Trigonal KSnBr3 from first principles

KSnBr3 was derived from TlSnBr3 (R3c) by replacing Tl by K.

Our DFT code relaxed the cell in PBEsol, with our DFT code's soft PAW datasets, plane waves to 420 eV, Gaussian smearing of 0.02 eV. That geometry also served for PBEsol+SOC (VASP). A copy was also relaxed with the hybrid HSE06 (our DFT code) and the machine-learned potential PET-OMat-S.

Computing times, on virtual CPUs of a shared AMD EPYC server
Method | k-points | One run
PBEsol (our DFT code) | 4×4×4 | 39 s on 1 CPU
PBEsol+SOC (VASP) | 4×4×4 | not given
r2SCAN (our DFT code) | 4×4×4 | 38 s on 1 CPU
r2SCAN0 (our DFT code) | 2×2×2 | 67 s on 1 CPU
HSE06 (our DFT code) | 2×2×2 | 52 s on 1 CPU
PET-OMat-S | n/a | under 1 s on 1 CPU
One run is the wall time to compute the 10-atom cell from scratch, at fixed geometry with those k-points, plus any analysis of its bands, orbitals and charges, which differs between methods. Semilocal runs correct the energies, forces and stresses of r2SCAN0 (our DFT code) and HSE06 (our DFT code) for a coarse k-mesh, and a single run's time leaves them out.

The formation energy's elemental references include the Br2 molecule. The HSE06 k-mesh is coarse, which can put its gap about 0.05 eV off.

Trigonal, R3c (No. 161, hexagonal axes), with a = 7.922 Å, c = 19.895 Å
Br 18b (0.3142, 0.2576, 0.1223)
Sn 6a (0, 0, 0.2106)
K 6a (0, 0, 0.4982)

K has 6 Br at 3.28 to 3.37 Å; Sn has 6 Br at 2.89 to 2.99 Å.

Property | PBEsol | HSE06 | PBEsol+SOC | PET-OMat-S
Band gap (eV) | 1.30 | 3.04 | 1.04 | n/a
Formation energy (eV/atom) | −1.298 | −1.303 | n/a | −1.325
Volume per atom (Å³) | 36.05 | 40.54 | n/a | 39.38
Bulk modulus (GPa) | 19 | 4 | n/a | 5
Harmonic-mean electron mass (m_e) | 0.417 | 0.560 | n/a | n/a
Harmonic-mean hole mass (m_e) | 0.22 | 0.49 | n/a | n/a
Shear modulus (GPa) | 5 | 3 | n/a | 5
Debye temperature from elasticity (K) | 119 | 86 | n/a | 118

In PBEsol the gap is direct; the valence edge is mainly Br p and Sn s; the conduction edge is mainly Sn p. Local-orbital vdW-DF-cx in the program SIESTA disagrees on the harmonic-mean electron mass, giving 0.788 m_e. r2SCAN0 typically makes a semiconductor's gap 0.7 eV too wide. The hybrid r2SCAN0 in our DFT code disagrees on the band gap, giving 4.14 eV.

At 0 K, PBEsol finds no imaginary vibration at the zone centre.